Cs2Tl3I5 (C2/m)

The starting structure is a calculated one from the Alexandria database (agm005597007).

The geometry is from HSE06 (VASP, 450 eV cutoff) under symmetry constraints. Values from r2SCAN (VASP) and the machine-learned potential PET-MAD-S 1.6+D3(BJ) follow a separate relaxation.

Computing times, on virtual CPUs of a shared Intel Xeon server
Method | k-points | One run
HSE06 (VASP) | 3×3×3 | not given
r2SCAN (VASP) | 5×5×5 | not given
TASK (GPAW) | 5×5×5 | 11 min on 6 CPUs
PET-MAD-S 1.6+D3(BJ) | n/a | under 1 s on 1 CPU
One run is the wall time to compute the 10-atom cell from scratch, at fixed geometry with those k-points, plus any analysis of its bands, orbitals and charges, which differs between methods. Semilocal runs correct the energies, forces and stresses of HSE06 (VASP) for a coarse k-mesh, and a single run's time leaves them out.

Spin-orbit coupling is left out of the properties listed below, though the crystal holds I and Tl. The formation energy's elemental references include the I2 molecule. The HSE06 k-mesh is coarse, which can put its gap about 0.1 eV off.

The crystal is monoclinic (C2/m). Its primitive cell in extended XYZ format, in Å:
10
Lattice="0 -5.1499 0 -9.3089 2.575 0.0072 -1.4957 2.575 -10.7518" pbc="T T T"
I -5.402 0 -5.372
I -9.408 0 -7.482
I -1.396 0 -3.263
I -3.866 0 -9.846
I -6.939 0 -0.898
Cs -4.355 -2.575 -2.521
Cs -6.449 2.575 -8.224
Tl 0 0 0
Tl -8.549 0 -3.981
Tl -2.256 0 -6.764

At 0 K, PET-MAD-S 1.6+D3(BJ) finds no imaginary vibration in a supercell of 20 atoms.

Property | Method and value
Band gap (eV) | HSE06 gives 3.55, r2SCAN gives 3.06
Formation energy (eV/atom) | HSE06 gives −1.168, r2SCAN gives −1.262, PET-MAD-S 1.6+D3(BJ) gives −1.325
Volume per atom (Å³) | HSE06 gives 51.55, r2SCAN gives 50.36, PET-MAD-S 1.6+D3(BJ) gives 48.01
Bulk modulus (GPa) | PET-MAD-S 1.6+D3(BJ) gives 12
Harmonic-mean electron mass (m_e) | r2SCAN gives 0.944

In HSE06 the gap is indirect. TASK in the program GPAW disagrees on the band gap, giving 4.52 eV.